Relaxed structures: Al2S3

In a sheet of Al2S3, one Al atom in 8 (6-fold site) was replaced by Zn or Sn. All runs used one cell of 20 atoms, in which the atoms and the in-plane lattice relaxed.

A sheet of Al2S3, relaxed in r2SCAN:
20
Lattice="5.8748 3.5951 0 -5.8748 3.5951 0 0 0 19.8426" pbc="T T F"
S -1.995 1.798 6.526
S -1.995 5.393 6.526
S -5.145 3.595 7.372
S 0.729 3.595 7.372
Al -2.937 3.595 7.478
Al 2.938 3.595 7.478
Al -0.39 1.798 8.42
Al -0.39 5.393 8.42
S -1.78 3.595 9.456
S 4.094 3.595 9.456
S 1.157 1.798 10.387
S 1.157 5.393 10.387
Al -3.328 3.595 11.423
Al 2.547 3.595 11.423
Al 0.001 1.798 12.365
Al 0.001 5.393 12.365
S -2.208 1.798 12.471
S -2.208 5.393 12.471
S -4.933 3.595 13.316
S 0.942 3.595 13.316

A sheet of Al2S3, relaxed in PBEsol:
20
Lattice="5.8521 3.5785 0 -5.8521 3.5785 0 0 0 19.8426" pbc="T T F"
S -1.983 1.789 6.549
S -1.983 5.368 6.549
S -5.142 3.579 7.351
S 0.71 3.579 7.351
Al -2.932 3.579 7.524
Al 2.92 3.579 7.524
Al -0.391 1.789 8.426
Al -0.391 5.368 8.426
S -1.752 3.579 9.493
S 4.1 3.579 9.493
S 1.174 1.789 10.35
S 1.174 5.368 10.35
Al -3.317 3.579 11.417
Al 2.535 3.579 11.417
Al -0.006 1.789 12.318
Al -0.006 5.368 12.318
S -2.216 1.789 12.491
S -2.216 5.368 12.491
S -4.909 3.579 13.293
S 0.943 3.579 13.293

A sheet of Al2S3, relaxed in r2SCAN+rVV10:
20
Lattice="5.8618 3.5859 0 -5.8618 3.5859 0 0 0 19.8426" pbc="T T F"
S -1.989 1.793 6.534
S -1.989 5.379 6.534
S -5.137 3.586 7.37
S 0.725 3.586 7.37
Al -2.931 3.586 7.488
Al 2.93 3.586 7.488
Al -0.389 1.793 8.424
Al -0.389 5.379 8.424
S -1.774 3.586 9.465
S 4.087 3.586 9.465
S 1.156 1.793 10.377
S 1.156 5.379 10.377
Al -3.32 3.586 11.418
Al 2.542 3.586 11.418
Al 0 1.793 12.354
Al 0 5.379 12.354
S -2.206 1.793 12.473
S -2.206 5.379 12.473
S -4.92 3.586 13.309
S 0.942 3.586 13.309

Zn substituting for Al (6-fold site) in a sheet of Al2S3, 1 in 8, spin-polarized, relaxed in r2SCAN:
20
Lattice="5.8886 3.5789 0 -5.8886 3.5789 0 0 0 19.8426" pbc="T T F"
S -2.453 5.368 6.176
S -2.042 1.789 6.478
S -5.229 3.556 7.342
S 0.66 3.602 7.342
Al -3 3.594 7.404
Al 2.889 3.564 7.404
Al -0.449 1.789 8.375
Zn -0.289 5.368 8.684
S -1.837 3.572 9.392
S 4.052 3.586 9.392
S 1.185 1.789 10.413
S 1.263 5.368 10.502
Al -3.276 3.581 11.455
Al 2.613 3.576 11.455
Al 0.088 1.789 12.415
S -2.116 1.789 12.481
S -2.12 5.368 12.464
Al 0.096 5.368 12.465
S -4.849 3.592 13.394
S 1.039 3.565 13.394

Zn substituting for Al (6-fold site) in a sheet of Al2S3, 1 in 8, spin-polarized, relaxed in PBEsol:
20
Lattice="5.8565 3.5629 0 -5.8565 3.5629 0 0 0 19.8426" pbc="T T F"
S -2.377 5.344 6.25
S -2.027 1.781 6.512
S -5.221 3.538 7.324
S 0.636 3.588 7.324
Al 2.867 3.548 7.46
Al -2.99 3.578 7.46
Al -0.438 1.781 8.395
Zn -0.314 5.344 8.644
S -1.803 3.555 9.439
S 4.053 3.57 9.439
S 1.193 1.781 10.367
S 1.269 5.344 10.446
Al -3.263 3.564 11.444
Al 2.593 3.562 11.444
Al 0.078 1.781 12.364
Al 0.086 5.344 12.402
S -2.126 1.781 12.501
S -2.132 5.344 12.488
S -4.82 3.575 13.362
S 1.037 3.551 13.362

Zn substituting for Al (6-fold site) in a sheet of Al2S3, 1 in 8, spin-polarized, relaxed in r2SCAN+rVV10:
20
Lattice="5.8716 3.5699 0 -5.8716 3.5699 0 0 0 19.8426" pbc="T T F"
S -2.421 5.355 6.199
S -2.031 1.785 6.488
S -5.215 3.546 7.339
S 0.656 3.594 7.339
Al -2.99 3.583 7.418
Al 2.882 3.557 7.418
Al -0.44 1.785 8.388
Zn -0.299 5.355 8.676
S -1.828 3.562 9.406
S 4.043 3.578 9.406
S 1.179 1.785 10.399
S 1.258 5.355 10.487
Al -3.268 3.57 11.449
Al 2.603 3.569 11.449
Al 0.084 1.785 12.402
Al 0.092 5.355 12.449
S -2.116 1.785 12.484
S -2.122 5.355 12.464
S -4.837 3.583 13.384
S 1.035 3.557 13.384

Sn substituting for Al (6-fold site) in a sheet of Al2S3, 1 in 8, relaxed in r2SCAN:
20
Lattice="5.9648 3.6607 0 -5.9648 3.6607 0 0 0 19.8426" pbc="T T F"
S -2.16 5.491 6.41
S -2.127 1.83 6.509
S 0.735 3.463 7.214
S -5.23 3.858 7.214
Al 2.935 3.648 7.436
Al -3.03 3.673 7.436
Sn -0.346 5.491 8.355
Al -0.46 1.83 8.452
S -1.925 3.533 9.446
S 4.04 3.789 9.446
S 1.179 1.83 10.408
S 1.291 5.491 10.538
Al -3.327 3.624 11.502
Al 2.637 3.697 11.502
Al 0.066 1.83 12.4
S -2.18 5.491 12.435
Al 0.053 5.491 12.451
S -2.148 1.83 12.556
S -4.96 3.67 13.358
S 1.005 3.651 13.358

Sn substituting for Al (6-fold site) in a sheet of Al2S3, 1 in 8, relaxed in PBEsol:
20
Lattice="5.9385 3.6422 0 -5.9385 3.6422 0 0 0 19.8426" pbc="T T F"
S -2.157 5.463 6.421
S -2.103 1.821 6.542
S 0.719 3.432 7.193
S -5.22 3.852 7.193
Al 2.916 3.628 7.482
Al -3.022 3.657 7.482
Sn -0.338 5.463 8.342
Al -0.461 1.821 8.467
S -1.895 3.524 9.482
S 4.044 3.761 9.482
S 1.197 1.821 10.377
S 1.3 5.463 10.497
Al -3.318 3.61 11.495
Al 2.621 3.674 11.495
Al 0.059 1.821 12.362
Al 0.044 5.463 12.404
S -2.192 5.463 12.464
S -2.154 1.821 12.568
S -4.935 3.649 13.339
S 1.003 3.635 13.339

Sn substituting for Al (6-fold site) in a sheet of Al2S3, 1 in 8, relaxed in r2SCAN+rVV10:
20
Lattice="5.9506 3.6504 0 -5.9506 3.6504 0 0 0 19.8426" pbc="T T F"
S -2.154 5.476 6.417
S -2.119 1.825 6.52
S 0.731 3.453 7.214
S -5.22 3.847 7.214
Al 2.926 3.638 7.448
Al -3.024 3.663 7.448
Sn -0.343 5.476 8.359
Al -0.457 1.825 8.459
S -1.917 3.525 9.457
S 4.033 3.776 9.457
S 1.178 1.825 10.397
S 1.288 5.476 10.527
Al -3.319 3.614 11.496
Al 2.632 3.687 11.496
Al 0.064 1.825 12.388
S -2.179 5.476 12.437
Al 0.05 5.476 12.439
S -2.146 1.825 12.557
S 1.003 3.641 13.349
S -4.947 3.66 13.349
